Relaxed structures: Ta2Rh3

One point defect at a time was put into Ta2Rh3: Rh vacancy (site 1 of 2); O interstitial. The perfect cell has 30 atoms. Its lattice was held, and the atoms relaxed.

Ta2Rh3 (Fdd2), relaxed in PBEsol:
{"group": "Fdd2", "cell": {"a": 9.376, "b": 13.121, "c": 4.934}, "sites": [["Rh", "8a", 0, 0, 0.9342], ["Rh", "16b", 0.0546, 0.3982, 0.9623], ["Ta", "16b", 0.0404, 0.3041, 0.4999]]}

Ta2Rh3 (Fdd2), relaxed in r2SCAN+D3(BJ):
{"group": "Fdd2", "cell": {"a": 9.393, "b": 13.114, "c": 4.94}, "sites": [["Rh", "8a", 0, 0, 0.9355], ["Rh", "16b", 0.0554, 0.3983, 0.9612], ["Ta", "16b", 0.0406, 0.3044, 0.5003]]}

A neutral Rh vacancy (site 1 of 2) in Ta2Rh3 (Fdd2), 30-atom cell, relaxed in r2SCAN:
29
Lattice="4.7178 -6.5852 0 4.7178 6.5852 0 4.7178 0 7.4382" pbc="T T T"
Ta 4.322 -4.03 0.006
Ta 5.113 4.03 0.006
Rh 7.077 -3.293 0.931
Rh 2.879 -1.944 1.028
Rh 6.557 1.944 1.028
Ta 7.461 -0.721 1.222
Ta 1.975 0.721 1.222
Rh 4.718 0 2.138
Rh 9.969 -1.299 2.327
Rh 8.902 1.299 2.327
Ta 5.109 -2.598 2.505
Ta 4.327 2.598 2.505
Rh 7.077 3.293 3.417
Rh 6.556 -4.718 3.572
Rh 7.597 -1.867 3.572
Ta 6.638 0.707 3.703
Ta 7.515 5.878 3.703
Rh 5.234 -1.37 4.786
Rh 4.202 1.37 4.786
Ta 9.798 -2.491 4.939
Ta 9.073 2.491 4.939
Rh 7.077 -3.293 5.891
Rh 6.571 1.967 5.959
Rh 7.582 4.618 5.959
Ta 7.538 -0.688 6.176
Ta 11.333 0.688 6.176
Rh 4.718 0 7.129
Rh 9.948 -1.348 7.248
Rh 8.923 1.348 7.248

A neutral Rh vacancy (site 1 of 2) in Ta2Rh3 (Fdd2), 30-atom cell, relaxed in PBEsol:
29
Lattice="4.6881 -6.5605 0 4.6881 6.5605 0 4.6881 0 7.401" pbc="T T T"
Rh 7.032 -3.28 0.918
Rh 2.848 -1.935 1.029
Rh 6.528 1.935 1.029
Ta 7.412 -0.711 1.213
Ta 1.964 0.711 1.213
Rh 4.688 0 2.128
Rh 9.892 -1.296 2.319
Rh 8.86 1.296 2.319
Ta 5.064 -2.592 2.491
Ta 4.312 2.592 2.491
Rh 7.032 3.28 3.396
Rh 6.531 -4.682 3.544
Rh 7.533 -1.879 3.544
Ta 6.61 0.697 3.685
Ta 7.454 5.863 3.685
Rh 5.194 -1.364 4.77
Rh 4.182 1.364 4.77
Ta 9.728 -2.471 4.912
Ta 9.025 2.471 4.912
Rh 7.032 -3.28 5.852
Rh 6.536 1.965 5.939
Rh 7.528 4.596 5.939
Ta 7.492 -0.675 6.139
Ta 11.26 0.675 6.139
Rh 4.688 0 7.08
Rh 9.879 -1.349 7.231
Rh 8.874 1.349 7.231
Ta 8.989 -4.008 7.4
Ta 9.763 4.008 7.4

A neutral Rh vacancy (site 1 of 2) in Ta2Rh3 (Fdd2), 30-atom cell, relaxed in r2SCAN+D3(BJ):
29
Lattice="4.6967 -6.5572 0 4.6967 6.5572 0 4.6967 0 7.4094" pbc="T T T"
Ta 4.306 -4.01 0.003
Ta 5.087 4.01 0.003
Rh 7.045 -3.279 0.926
Rh 2.861 -1.935 1.026
Rh 6.533 1.935 1.026
Ta 7.425 -0.715 1.216
Ta 1.968 0.715 1.216
Rh 4.697 0 2.132
Rh 9.92 -1.291 2.322
Rh 8.866 1.291 2.322
Ta 5.08 -2.589 2.496
Ta 4.314 2.589 2.496
Rh 7.045 3.279 3.4
Rh 6.531 -4.692 3.554
Rh 7.559 -1.865 3.554
Ta 6.616 0.702 3.691
Ta 7.474 5.856 3.691
Rh 5.208 -1.363 4.769
Rh 4.186 1.363 4.769
Ta 9.752 -2.472 4.919
Ta 9.035 2.472 4.919
Rh 7.045 -3.279 5.864
Rh 6.543 1.961 5.94
Rh 7.547 4.596 5.94
Ta 7.506 -0.681 6.148
Ta 11.281 0.681 6.148
Rh 4.697 0 7.096
Rh 9.9 -1.343 7.226
Rh 8.886 1.343 7.226

A neutral O interstitial in Ta2Rh3 (Fdd2), 30-atom cell, relaxed in r2SCAN:
31
Lattice="4.7178 -6.5852 0 4.7178 6.5852 0 4.7178 0 7.4382" pbc="T T T"
Ta 5.128 4.05 0.057
Rh 7.126 -3.227 0.955
Rh 2.91 -1.924 1.063
Rh 6.606 1.99 1.055
Ta 1.865 0.806 1.173
Ta 7.474 -0.704 1.277
Rh 5.08 -0.119 2.079
Rh 8.922 1.342 2.315
Rh 5.286 5.298 2.308
Ta 5.126 -2.645 2.486
Ta 4.412 2.542 2.493
O 3.232 0.873 2.623
Rh 7.092 3.31 3.403
Rh 7.638 -1.971 3.553
Rh 6.438 -4.564 3.749
Ta 7.549 5.825 3.73
Ta 6.719 0.773 3.8
Rh 9.42 0.009 4.644
Rh 5.246 -1.267 4.75
Ta 9.843 -2.548 4.91
Rh 8.93 -5.088 4.996
Ta 9.043 2.632 5.032
Rh 7.056 -3.217 5.954
Rh 7.613 4.659 6.02
Rh 6.589 1.995 6.079
Ta 7.487 -0.679 6.235
Ta 11.415 0.703 6.215
Rh 4.701 0.005 7.097
Rh 9.953 -1.373 7.175
Rh 8.963 1.376 7.278
Ta 9.047 -3.952 7.437

A neutral O interstitial in Ta2Rh3 (Fdd2), 30-atom cell, relaxed in PBEsol:
31
Lattice="4.6881 -6.5605 0 4.6881 6.5605 0 4.6881 0 7.401" pbc="T T T"
Ta 4.307 -3.939 0.006
Ta 5.088 4.024 0.051
Rh 7.079 -3.216 0.939
Rh 2.878 -1.912 1.06
Rh 6.573 1.977 1.063
Ta 1.856 0.797 1.16
Ta 7.428 -0.696 1.264
Rh 5.02 -0.117 2.061
Rh 8.875 1.34 2.319
Rh 5.236 5.274 2.303
Ta 5.091 -2.63 2.472
Ta 4.392 2.545 2.488
O 3.222 0.879 2.607
Rh 7.05 3.302 3.378
Rh 7.574 -1.952 3.543
Rh 6.427 -4.552 3.723
Ta 7.479 5.82 3.714
Ta 6.678 0.763 3.775
Rh 9.37 0.009 4.618
Rh 5.203 -1.269 4.734
Ta 9.779 -2.547 4.894
Rh 8.886 -5.082 4.966
Ta 8.991 2.621 4.999
Rh 7.018 -3.21 5.917
Rh 6.557 1.988 6.05
Rh 7.559 4.638 5.996
Ta 7.434 -0.671 6.195
Ta 11.349 0.702 6.185
Rh 4.672 0 7.051
Rh 9.888 -1.362 7.151
Rh 8.912 1.369 7.25

A neutral O interstitial in Ta2Rh3 (Fdd2), 30-atom cell, relaxed in r2SCAN+D3(BJ):
31
Lattice="4.6967 -6.5572 0 4.6967 6.5572 0 4.6967 0 7.4094" pbc="T T T"
Ta 4.312 -3.936 0.001
Ta 5.102 4.029 0.055
Rh 7.092 -3.215 0.949
Rh 2.891 -1.913 1.061
Rh 6.58 1.98 1.054
Ta 1.858 0.798 1.166
Ta 7.441 -0.701 1.27
Rh 5.05 -0.117 2.071
Rh 8.885 1.336 2.309
Rh 5.257 5.275 2.302
Ta 5.098 -2.632 2.476
Ta 4.396 2.54 2.485
O 3.222 0.872 2.613
Rh 7.061 3.296 3.388
Rh 7.599 -1.959 3.542
Rh 6.417 -4.542 3.726
Ta 7.507 5.805 3.719
Ta 6.691 0.767 3.784
Rh 9.382 0.01 4.625
Rh 5.22 -1.264 4.734
Ta 9.797 -2.538 4.896
Rh 8.894 -5.073 4.97
Ta 9.005 2.62 5.011
Rh 7.026 -3.205 5.927
Rh 7.577 4.637 6
Rh 6.562 1.988 6.054
Ta 7.451 -0.674 6.209
Ta 11.367 0.7 6.192
Rh 4.681 0.004 7.064
Rh 9.907 -1.365 7.152
Rh 8.924 1.369 7.254
